Relaxed structures: RbNbS3

In RbNbS3, a fraction x of the Nb atoms was replaced by Ta. Every composition used one cell of 10 atoms with 2 of these sites, and the atoms and the lattice relaxed.

RbNbS3 (Amm2), relaxed in TM (VASP):
{"group": "Amm2", "cell": {"a": 4.657, "b": 7.033, "c": 7.385}, "sites": [["Nb", "2b", 0.5, 0, 0.5513], ["Rb", "2a", 0, 0, 0.9937], ["S", "2a", 0, 0, 0.4544], ["S", "4e", 0.5, 0.2486, 0.7388]]}

Rb2TaNbS6 (Imm2), relaxed in r2SCAN (our DFT code) (doubtful: the cells may differ in a second way, such as a distortion that only some of them made, so their differences needn't come from the stated change):
{"group": "Imm2", "cell": {"a": 7.474, "b": 8.51, "c": 8.633}, "sites": [["Nb", "2a", 0, 0, 0.4601], ["Rb", "4d", 0, 0.239, 0.9987], ["S", "4c", 0.2292, 0, 0.3013], ["S", "4c", 0.2449, 0.5, 0.2457], ["S", "4d", 0, 0.2778, 0.5499], ["Ta", "2b", 0, 0.5, 0.3947]]}

Rb2TaNbS6 (Imm2), relaxed in SCAN+rVV10 (VASP) (doubtful: the cells may differ in a second way, such as a distortion that only some of them made, so their differences needn't come from the stated change):
{"group": "Imm2", "cell": {"a": 7.385, "b": 8.482, "c": 8.469}, "sites": [["Nb", "2b", 0, 0.5, 0.4606], ["Rb", "4d", 0, 0.2622, 0.999], ["S", "4c", 0.2314, 0.5, 0.2985], ["S", "4c", 0.2467, 0, 0.2446], ["S", "4d", 0, 0.2224, 0.5526], ["Ta", "2a", 0, 0, 0.396]]}

Rb2TaNbS6 (Imm2), relaxed in TM (VASP) (doubtful: the cells may differ in a second way, such as a distortion that only some of them made, so their differences needn't come from the stated change):
{"group": "Imm2", "cell": {"a": 7.297, "b": 8.517, "c": 8.45}, "sites": [["Nb", "2b", 0, 0.5, 0.4623], ["Rb", "4d", 0, 0.264, 0.0028], ["S", "4c", 0.2349, 0.5, 0.2996], ["S", "4c", 0.2482, 0.5, 0.7413], ["S", "4d", 0, 0.221, 0.5515], ["Ta", "2a", 0, 0, 0.3931]]}

Rb2TaNbS6 (Imm2), relaxed in HSE06 (our DFT code) (doubtful: the cells may differ in a second way, such as a distortion that only some of them made, so their differences needn't come from the stated change):
{"group": "Imm2", "cell": {"a": 7.549, "b": 8.458, "c": 8.753}, "sites": [["Nb", "2a", 0, 0, 0.4564], ["Rb", "4d", 0, 0.2414, 0.998], ["S", "4c", 0.2256, 0, 0.3012], ["S", "4c", 0.2412, 0.5, 0.2485], ["S", "4d", 0, 0.2761, 0.5493], ["Ta", "2b", 0, 0.5, 0.3956]]}

Rb2TaNbS6 (Imm2), relaxed in HISS+SOC (our DFT code) (doubtful: the cells may differ in a second way, such as a distortion that only some of them made, so their differences needn't come from the stated change):
{"group": "Imm2", "cell": {"a": 7.464, "b": 8.444, "c": 8.655}, "sites": [["Nb", "2a", 0, 0, 0.4595], ["Rb", "4d", 0, 0.24, 0.9973], ["S", "4c", 0.2268, 0, 0.3033], ["S", "4c", 0.2437, 0.5, 0.2462], ["S", "4d", 0, 0.2784, 0.5497], ["Ta", "2b", 0, 0.5, 0.3935]]}

Rb2TaNbS6 (Imm2), relaxed in optB88-vdW (CP2K) (doubtful: the cells may differ in a second way, such as a distortion that only some of them made, so their differences needn't come from the stated change):
{"group": "Imm2", "cell": {"a": 7.405, "b": 8.536, "c": 8.563}, "sites": [["Nb", "2a", 0, 0, 0.4601], ["Rb", "4d", 0, 0.2376, 0.0007], ["S", "4c", 0.2334, 0, 0.2982], ["S", "4c", 0.2492, 0.5, 0.2443], ["S", "4d", 0, 0.2789, 0.5526], ["Ta", "2b", 0, 0.5, 0.3943]]}

RbTaS3 (Amm2), relaxed in PBEsol (our DFT code):
{"group": "Amm2", "cell": {"a": 4.76, "b": 6.897, "c": 7.007}, "sites": [["Rb", "2a", 0, 0, 0.9917], ["S", "2a", 0, 0, 0.4722], ["S", "4e", 0.5, 0.2464, 0.24], ["Ta", "2b", 0.5, 0, 0.5331]]}
